Computed properties of CaLa3Pd2Zn4 (C2)

CaLa3Pd2Zn4 was modelled from Ca2PdZn2 (Immm) by replacing 75% of the Ca by La in an ordered pattern.

PBEsol: plane-wave DFT, gave the structure
HISS: hybrid DFT, relaxed for itself
PET-OMAD-S: machine-learned potential, relaxed for itself

Computing times, on virtual CPUs of a shared AMD EPYC server
Method | k-points | One run
PBEsol | 6×6×5 | 1.8 min on 1 CPU
r2SCAN | 6×6×5 | 2.1 min on 1 CPU
HISS | 6×6×5 | 2.4 min on 8 CPUs
PET-OMAD-S | n/a | under 1 s on 1 CPU
One run is the wall time to compute the 10-atom cell from scratch, at fixed geometry with those k-points, plus any analysis of its bands, orbitals and charges, which differs between methods.

HISS tends to make a metal's bands too wide and its moments too large, so a GGA is often nearer to measurement. HISS is a doubly range-separated hybrid on PBE, with exact exchange only at middle range. The density of states is a broadened average over interpolated bands, and can be 20% or more from the value at the Fermi level itself.

Property | PBEsol | HISS | PET-OMAD-S
Formation energy (eV/atom) | −0.479 | n/a | −0.524
Volume per atom (Å³) | 21.87 | 23.29 | 21.90
Bulk modulus (GPa) | 66 | n/a | 63
Density of states within 0.4 eV of E_F (states/eV per atom) | 0.66 | 0.50 | n/a
Shear modulus (GPa) | 27 | n/a | 20
Debye temperature from elasticity (K) | 234 | n/a | 203

It has no band gap in PBEsol. It has none in HISS either.

At 0 K, PBEsol finds no imaginary vibration at the zone centre. Its PBEsol energy of mixing from Ca2PdZn2 and La2PdZn2 in the Immm structure is +7 meV/atom.

The crystal is monoclinic (C2). Its primitive cell in JSON:
{"lattice_angstrom": [[2.3191, 2.4855, -4.7386], [2.3191, 2.4855, 4.7386], [4.6415, -4.9739, 0.0]], "species": ["La", "La", "La", "Ca", "Zn", "Zn", "Zn", "Zn", "Pd", "Pd"], "fractional": [[0.691, 0.309, 0.0], [0.1867, 0.8133, 0.5], [0.3091, 0.6909, 0.0], [0.8094, 0.1906, 0.5], [0.1213, 0.1218, 0.8706], [0.6275, 0.6273, 0.3799], [0.3727, 0.3725, 0.6201], [0.8782, 0.8787, 0.1294], [0.258, 0.2538, 0.2447], [0.7462, 0.742, 0.7553]]}